Relaxed structures: Mo4Ge3Si5

One point defect at a time was put into Mo4Ge3Si5: Si vacancy (site 2 of 5); Si vacancy (site 5 of 5); Mo-on-Ge antisite (site 3 of 3). The perfect cell has 48 atoms. Its lattice was held, and the atoms relaxed.

A neutral Si vacancy (site 2 of 5) in Mo4Ge3Si5 (P4mm), 48-atom cell, relaxed in r2SCAN:
{"group": "I4mm", "cell": {"a": 6.493, "c": 31.84}, "sites": [["Ge", "2a", 0, 0, 0.042], ["Ge", "2a", 0, 0, 0.2093], ["Ge", "2a", 0, 0, 0.5361], ["Ge", "2a", 0, 0, 0.7089], ["Ge", "4b", 0, 0.5, 0.0416], ["Ge", "4b", 0, 0.5, 0.2092], ["Ge", "8c", 0.2417, 0.2417, 0.417], ["Mo", "2a", 0, 0, 0.1255], ["Mo", "2a", 0, 0, 0.3712], ["Mo", "2a", 0, 0, 0.6245], ["Mo", "2a", 0, 0, 0.8739], ["Mo", "4b", 0, 0.5, 0.1257], ["Mo", "4b", 0, 0.5, 0.3729], ["Mo", "8c", 0.2431, 0.2431, 0.0004], ["Mo", "8c", 0.2494, 0.2494, 0.7511], ["Si", "2a", 0, 0, 0.2921], ["Si", "2a", 0, 0, 0.792], ["Si", "2a", 0, 0, 0.9581], ["Si", "4b", 0, 0.5, 0.2919], ["Si", "4b", 0, 0.5, 0.4596], ["Si", "8c", 0.2477, 0.2477, 0.5847], ["Si", "8c", 0.2483, 0.2483, 0.8332], ["Si", "8c", 0.2494, 0.2494, 0.165]]}

A neutral Si vacancy (site 2 of 5) in Mo4Ge3Si5 (P4mm), 48-atom cell, relaxed in PBEsol:
{"group": "I4mm", "cell": {"a": 6.461, "c": 31.836}, "sites": [["Ge", "2a", 0, 0, 0.0419], ["Ge", "2a", 0, 0, 0.2092], ["Ge", "2a", 0, 0, 0.536], ["Ge", "2a", 0, 0, 0.7089], ["Ge", "4b", 0, 0.5, 0.0416], ["Ge", "4b", 0, 0.5, 0.2092], ["Ge", "8c", 0.2402, 0.2402, 0.4173], ["Mo", "2a", 0, 0, 0.1254], ["Mo", "2a", 0, 0, 0.3712], ["Mo", "2a", 0, 0, 0.6245], ["Mo", "2a", 0, 0, 0.874], ["Mo", "4b", 0, 0.5, 0.1256], ["Mo", "4b", 0, 0.5, 0.373], ["Mo", "8c", 0.2434, 0.2434, 0.0003], ["Mo", "8c", 0.2494, 0.2494, 0.751], ["Si", "2a", 0, 0, 0.292], ["Si", "2a", 0, 0, 0.792], ["Si", "2a", 0, 0, 0.9578], ["Si", "4b", 0, 0.5, 0.2919], ["Si", "4b", 0, 0.5, 0.4595], ["Si", "8c", 0.2476, 0.2476, 0.5846], ["Si", "8c", 0.2481, 0.2481, 0.8333], ["Si", "8c", 0.2494, 0.2494, 0.1651]]}

A neutral Si vacancy (site 2 of 5) in Mo4Ge3Si5 (P4mm), 48-atom cell, relaxed in r2SCAN+D3(BJ)-ATM:
{"group": "I4mm", "cell": {"a": 6.468, "c": 31.776}, "sites": [["Ge", "2a", 0, 0, 0.042], ["Ge", "2a", 0, 0, 0.2093], ["Ge", "2a", 0, 0, 0.5363], ["Ge", "2a", 0, 0, 0.7089], ["Ge", "4b", 0, 0.5, 0.0416], ["Ge", "4b", 0, 0.5, 0.2092], ["Ge", "8c", 0.2414, 0.2414, 0.4171], ["Mo", "2a", 0, 0, 0.1255], ["Mo", "2a", 0, 0, 0.3712], ["Mo", "2a", 0, 0, 0.6245], ["Mo", "2a", 0, 0, 0.874], ["Mo", "4b", 0, 0.5, 0.1257], ["Mo", "4b", 0, 0.5, 0.3729], ["Mo", "8c", 0.2433, 0.2433, 0.0004], ["Mo", "8c", 0.2494, 0.2494, 0.751], ["Si", "2a", 0, 0, 0.292], ["Si", "2a", 0, 0, 0.792], ["Si", "2a", 0, 0, 0.958], ["Si", "4b", 0, 0.5, 0.2919], ["Si", "4b", 0, 0.5, 0.4596], ["Si", "8c", 0.2478, 0.2478, 0.5847], ["Si", "8c", 0.2482, 0.2482, 0.8332], ["Si", "8c", 0.2494, 0.2494, 0.165]]}

A neutral Si vacancy (site 5 of 5) in Mo4Ge3Si5 (P4mm), 48-atom cell, relaxed in r2SCAN:
{"group": "I4mm", "cell": {"a": 6.493, "c": 31.84}, "sites": [["Ge", "2a", 0, 0, 0.0418], ["Ge", "2a", 0, 0, 0.2144], ["Ge", "2a", 0, 0, 0.5414], ["Ge", "2a", 0, 0, 0.7086], ["Ge", "4b", 0, 0.5, 0.0415], ["Ge", "4b", 0, 0.5, 0.2092], ["Ge", "8c", 0.2488, 0.2488, 0.9152], ["Mo", "2a", 0, 0, 0.1258], ["Mo", "2a", 0, 0, 0.3752], ["Mo", "2a", 0, 0, 0.6249], ["Mo", "2a", 0, 0, 0.8732], ["Mo", "4b", 0, 0.5, 0.1247], ["Mo", "4b", 0, 0.5, 0.3737], ["Mo", "8c", 0.2429, 0.2429, 0.7504], ["Mo", "8c", 0.2497, 0.2497, 0.9995], ["Si", "2a", 0, 0, 0.4586], ["Si", "2a", 0, 0, 0.7927], ["Si", "2a", 0, 0, 0.9594], ["Si", "4b", 0, 0.5, 0.2916], ["Si", "4b", 0, 0.5, 0.4594], ["Si", "8c", 0.2441, 0.2441, 0.3317], ["Si", "8c", 0.2477, 0.2477, 0.1658], ["Si", "8c", 0.2493, 0.2493, 0.5856]]}

A neutral Si vacancy (site 5 of 5) in Mo4Ge3Si5 (P4mm), 48-atom cell, relaxed in PBEsol:
{"group": "I4mm", "cell": {"a": 6.461, "c": 31.836}, "sites": [["Ge", "2a", 0, 0, 0.0418], ["Ge", "2a", 0, 0, 0.2146], ["Ge", "2a", 0, 0, 0.5414], ["Ge", "2a", 0, 0, 0.7087], ["Ge", "4b", 0, 0.5, 0.0416], ["Ge", "4b", 0, 0.5, 0.2091], ["Ge", "8c", 0.2484, 0.2484, 0.9152], ["Mo", "2a", 0, 0, 0.1258], ["Mo", "2a", 0, 0, 0.3754], ["Mo", "2a", 0, 0, 0.625], ["Mo", "2a", 0, 0, 0.8733], ["Mo", "4b", 0, 0.5, 0.1247], ["Mo", "4b", 0, 0.5, 0.3737], ["Mo", "8c", 0.2432, 0.2432, 0.7504], ["Mo", "8c", 0.2497, 0.2497, 0.9995], ["Si", "2a", 0, 0, 0.4586], ["Si", "2a", 0, 0, 0.793], ["Si", "2a", 0, 0, 0.9593], ["Si", "4b", 0, 0.5, 0.2916], ["Si", "4b", 0, 0.5, 0.4592], ["Si", "8c", 0.2411, 0.2411, 0.3314], ["Si", "8c", 0.2475, 0.2475, 0.166], ["Si", "8c", 0.2493, 0.2493, 0.5854]]}

A neutral Si vacancy (site 5 of 5) in Mo4Ge3Si5 (P4mm), 48-atom cell, relaxed in r2SCAN+D3(BJ)-ATM:
{"group": "I4mm", "cell": {"a": 6.468, "c": 31.776}, "sites": [["Ge", "2a", 0, 0, 0.0418], ["Ge", "2a", 0, 0, 0.2143], ["Ge", "2a", 0, 0, 0.5414], ["Ge", "2a", 0, 0, 0.7086], ["Ge", "4b", 0, 0.5, 0.0415], ["Ge", "4b", 0, 0.5, 0.2091], ["Ge", "8c", 0.2487, 0.2487, 0.9152], ["Mo", "2a", 0, 0, 0.1258], ["Mo", "2a", 0, 0, 0.3753], ["Mo", "2a", 0, 0, 0.6249], ["Mo", "2a", 0, 0, 0.8732], ["Mo", "4b", 0, 0.5, 0.1247], ["Mo", "4b", 0, 0.5, 0.3737], ["Mo", "8c", 0.2431, 0.2431, 0.7504], ["Mo", "8c", 0.2497, 0.2497, 0.9995], ["Si", "2a", 0, 0, 0.4586], ["Si", "2a", 0, 0, 0.7928], ["Si", "2a", 0, 0, 0.9594], ["Si", "4b", 0, 0.5, 0.2916], ["Si", "4b", 0, 0.5, 0.4593], ["Si", "8c", 0.2435, 0.2435, 0.3316], ["Si", "8c", 0.2477, 0.2477, 0.1658], ["Si", "8c", 0.2494, 0.2494, 0.5855]]}

A neutral Mo-on-Ge antisite (site 3 of 3) in Mo4Ge3Si5 (P4mm), 48-atom cell, relaxed in r2SCAN:
{"group": "I4mm", "cell": {"a": 6.493, "c": 31.84}, "sites": [["Ge", "2a", 0, 0, 0.041], ["Ge", "2a", 0, 0, 0.2096], ["Ge", "2a", 0, 0, 0.5409], ["Ge", "4b", 0, 0.5, 0.041], ["Ge", "4b", 0, 0.5, 0.2087], ["Ge", "8c", 0.2497, 0.2497, 0.9156], ["Mo", "2a", 0, 0, 0.1255], ["Mo", "2a", 0, 0, 0.3739], ["Mo", "2a", 0, 0, 0.6258], ["Mo", "2a", 0, 0, 0.7084], ["Mo", "2a", 0, 0, 0.8731], ["Mo", "4b", 0, 0.5, 0.1241], ["Mo", "4b", 0, 0.5, 0.3737], ["Mo", "8c", 0.249, 0.249, 0.2519], ["Mo", "8c", 0.2497, 0.2497, 0.9992], ["Si", "2a", 0, 0, 0.2932], ["Si", "2a", 0, 0, 0.4594], ["Si", "2a", 0, 0, 0.7919], ["Si", "2a", 0, 0, 0.9593], ["Si", "4b", 0, 0.5, 0.2929], ["Si", "4b", 0, 0.5, 0.4593], ["Si", "8c", 0.2497, 0.2497, 0.1647], ["Si", "8c", 0.2497, 0.2497, 0.8337], ["Si", "8c", 0.25, 0.25, 0.5845]]}

A neutral Mo-on-Ge antisite (site 3 of 3) in Mo4Ge3Si5 (P4mm), 48-atom cell, relaxed in PBEsol:
{"group": "I4mm", "cell": {"a": 6.461, "c": 31.836}, "sites": [["Ge", "2a", 0, 0, 0.0411], ["Ge", "2a", 0, 0, 0.2094], ["Ge", "2a", 0, 0, 0.541], ["Ge", "4b", 0, 0.5, 0.041], ["Ge", "4b", 0, 0.5, 0.2086], ["Ge", "8c", 0.2497, 0.2497, 0.9157], ["Mo", "2a", 0, 0, 0.1255], ["Mo", "2a", 0, 0, 0.374], ["Mo", "2a", 0, 0, 0.6258], ["Mo", "2a", 0, 0, 0.7083], ["Mo", "2a", 0, 0, 0.8731], ["Mo", "4b", 0, 0.5, 0.1241], ["Mo", "4b", 0, 0.5, 0.3737], ["Mo", "8c", 0.2488, 0.2488, 0.2519], ["Mo", "8c", 0.2496, 0.2496, 0.9992], ["Si", "2a", 0, 0, 0.2932], ["Si", "2a", 0, 0, 0.4593], ["Si", "2a", 0, 0, 0.7917], ["Si", "2a", 0, 0, 0.9592], ["Si", "4b", 0, 0.5, 0.2929], ["Si", "4b", 0, 0.5, 0.4593], ["Si", "8c", 0.2496, 0.2496, 0.8336], ["Si", "8c", 0.2499, 0.2499, 0.665], ["Si", "8c", 0.25, 0.25, 0.0845]]}

A neutral Mo-on-Ge antisite (site 3 of 3) in Mo4Ge3Si5 (P4mm), 48-atom cell, relaxed in r2SCAN+D3(BJ)-ATM:
{"group": "I4mm", "cell": {"a": 6.468, "c": 31.776}, "sites": [["Ge", "2a", 0, 0, 0.041], ["Ge", "2a", 0, 0, 0.2095], ["Ge", "2a", 0, 0, 0.5409], ["Ge", "4b", 0, 0.5, 0.041], ["Ge", "4b", 0, 0.5, 0.2086], ["Ge", "8c", 0.2497, 0.2497, 0.9157], ["Mo", "2a", 0, 0, 0.1255], ["Mo", "2a", 0, 0, 0.3739], ["Mo", "2a", 0, 0, 0.6257], ["Mo", "2a", 0, 0, 0.7084], ["Mo", "2a", 0, 0, 0.8731], ["Mo", "4b", 0, 0.5, 0.1241], ["Mo", "4b", 0, 0.5, 0.3737], ["Mo", "8c", 0.2489, 0.2489, 0.2519], ["Mo", "8c", 0.2497, 0.2497, 0.9992], ["Si", "2a", 0, 0, 0.2932], ["Si", "2a", 0, 0, 0.4594], ["Si", "2a", 0, 0, 0.792], ["Si", "2a", 0, 0, 0.9593], ["Si", "4b", 0, 0.5, 0.293], ["Si", "4b", 0, 0.5, 0.4593], ["Si", "8c", 0.2497, 0.2497, 0.1648], ["Si", "8c", 0.2497, 0.2497, 0.8337], ["Si", "8c", 0.2499, 0.2499, 0.5845]]}
